Relaxed structures: HfSnSe4

Biaxial strain was applied to a sheet of HfSnSe4 in its plane. Positive strain is tensile. Only the atoms relaxed in the strained cells.

A sheet of HfSnSe4, -1% biaxial strain in its plane, relaxed in PBEsol (GPAW):
6
Lattice="6.5727 0 0 0 3.6693 0 0 0 16.1644" pbc="T T F"
Se 2.235 0 6.476
Se 5.434 1.835 6.484
Sn 0 0 8.082
Hf 3.286 1.835 8.082
Se 4.337 0 9.688
Se 1.139 1.835 9.68

A sheet of HfSnSe4, -0.5% biaxial strain in its plane, relaxed in PBEsol (GPAW):
6
Lattice="6.6059 0 0 0 3.6878 0 0 0 16.1644" pbc="T T F"
Se 2.248 0 6.484
Se 5.461 1.844 6.492
Sn 0 0 8.082
Hf 3.303 1.844 8.082
Se 4.358 0 9.68
Se 1.145 1.844 9.672

A sheet of HfSnSe4, +0.5% biaxial strain in its plane, relaxed in PBEsol (GPAW):
6
Lattice="6.6723 0 0 0 3.7249 0 0 0 16.1644" pbc="T T F"
Se 2.272 0 6.5
Se 5.516 1.862 6.508
Sn 0 0 8.082
Hf 3.336 1.862 8.082
Se 4.4 0 9.665
Se 1.157 1.862 9.657

A sheet of HfSnSe4, +1% biaxial strain in its plane, relaxed in PBEsol (GPAW):
6
Lattice="6.7055 0 0 0 3.7434 0 0 0 16.1644" pbc="T T F"
Se 2.285 0 6.508
Se 5.543 1.872 6.516
Sn 0 0 8.082
Hf 3.353 1.872 8.082
Se 1.162 1.872 9.649
Se 4.421 0 9.657
